Relaxed structures: CaCdBr4

In a sheet of CaCdBr4, a fraction x of the Ca atoms was replaced by Sr. Every composition used one cell of 24 atoms with 4 of these sites, and the atoms and the in-plane lattice relaxed.

A sheet of CaCdBr4, relaxed in PBE (GPAW):
24
Lattice="-7.1982 8.3381 0 -7.1982 -8.3381 0 0 0 16.205" pbc="T T F"
Br -8.459 -6.254 6.511
Br -4.72 -4.169 6.536
Br -8.459 -2.085 6.511
Br -11.918 0 6.536
Br -4.72 0 6.536
Br -8.459 2.085 6.511
Br -4.72 4.169 6.536
Br -8.459 6.254 6.511
Ca -7.198 -4.169 8.102
Cd -10.797 -2.085 8.102
Cd -3.599 -2.085 8.102
Ca -7.198 0 8.102
Ca 0 0 8.102
Cd -10.797 2.085 8.102
Cd -3.599 2.085 8.102
Ca -7.198 4.169 8.102
Br -5.937 -6.254 9.694
Br -9.677 -4.169 9.669
Br -5.937 -2.085 9.694
Br -9.677 0 9.669
Br -2.479 0 9.669
Br -5.937 2.085 9.694
Br -9.677 4.169 9.669
Br -5.937 6.254 9.694

A sheet of SrCa3Cd4Br16, relaxed in PBE (GPAW):
24
Lattice="-7.2621 8.4115 0 -7.2621 -8.4115 0 0 0 16.2589" pbc="T T F"
Br -8.602 -6.209 6.514
Br -8.524 -2.095 6.549
Br -8.524 2.095 6.549
Br -8.602 6.209 6.514
Br -4.773 -4.219 6.571
Br -11.901 0 6.552
Br -4.776 0 6.56
Br -4.773 4.219 6.571
Ca -7.262 -4.179 8.129
Cd -10.86 -2.115 8.142
Cd -3.664 -2.115 8.117
Ca -7.262 0 8.129
Sr 0 0 8.129
Cd -10.86 2.115 8.142
Cd -3.664 2.115 8.117
Ca -7.262 4.179 8.129
Br -5.922 -6.209 9.745
Br -9.751 -4.219 9.687
Br -6 -2.095 9.71
Br -9.748 0 9.699
Br -2.623 0 9.707
Br -6 2.095 9.71
Br -9.751 4.219 9.687
Br -5.922 6.209 9.745

A sheet of SrCaCd2Br8, relaxed in PBE (GPAW):
24
Lattice="-7.3175 8.4936 0 -7.3175 -8.4936 0 0 0 16.2844" pbc="T T F"
Br -8.656 -6.278 6.539
Br -8.656 -2.215 6.539
Br -8.656 2.215 6.539
Br -8.656 6.278 6.539
Br -4.818 -4.247 6.592
Br -12.006 0 6.561
Br -4.689 0 6.561
Br -4.818 4.247 6.592
Ca -7.317 -4.247 8.142
Cd -10.976 -2.147 8.142
Cd -3.659 -2.147 8.142
Sr -7.317 0 8.142
Sr 0 0 8.142
Cd -10.976 2.147 8.142
Cd -3.659 2.147 8.142
Ca -7.317 4.247 8.142
Br -5.979 -6.278 9.746
Br -9.817 -4.247 9.693
Br -5.979 -2.215 9.746
Br -9.946 0 9.724
Br -2.629 0 9.724
Br -5.979 2.215 9.746
Br -9.817 4.247 9.693
Br -5.979 6.278 9.746

A sheet of Sr3CaCd4Br16, relaxed in PBE (GPAW):
24
Lattice="-7.3969 8.5558 0 -7.3969 -8.5558 0 0 0 16.3099" pbc="T T F"
Br -8.825 2.136 6.524
Br -8.825 6.42 6.524
Br -8.74 -6.322 6.565
Br -4.892 -4.278 6.598
Br -8.74 -2.234 6.565
Br -12.153 -0.018 6.585
Br -4.756 0.018 6.585
Br -4.747 4.278 6.602
Cd -3.735 -2.151 8.138
Cd -11.132 2.151 8.138
Sr -7.397 -8.536 8.155
Ca -7.397 -4.278 8.155
Cd -11.058 -2.151 8.172
Sr -7.397 -0.02 8.155
Cd -3.662 2.151 8.172
Sr -7.397 4.278 8.155
Br -6.053 -6.322 9.745
Br -9.902 -4.278 9.712
Br -6.053 -2.234 9.745
Br -10.038 0.018 9.725
Br -2.641 -0.018 9.725
Br -10.047 4.278 9.708
Br -5.969 2.136 9.786
Br -5.969 6.42 9.786

A sheet of SrCdBr4, relaxed in PBE (GPAW):
24
Lattice="-7.4682 8.6261 0 -7.4682 -8.6261 0 0 0 16.3354" pbc="T T F"
Br -8.899 -6.47 6.551
Br -4.815 -4.313 6.607
Br -8.899 -2.157 6.551
Br -12.283 0 6.607
Br -4.815 0 6.607
Br -8.899 2.157 6.551
Br -4.815 4.313 6.607
Br -8.899 6.47 6.551
Sr -7.468 -4.313 8.168
Cd -11.202 -2.157 8.168
Cd -3.734 -2.157 8.168
Sr -7.468 0 8.168
Sr 0 0 8.168
Cd -11.202 2.157 8.168
Cd -3.734 2.157 8.168
Sr -7.468 4.313 8.168
Br -10.122 -4.313 9.728
Br -10.122 0 9.728
Br -2.653 0 9.728
Br -10.122 4.313 9.728
Br -6.037 -6.47 9.785
Br -6.037 -2.157 9.785
Br -6.037 2.157 9.785
Br -6.037 6.47 9.785
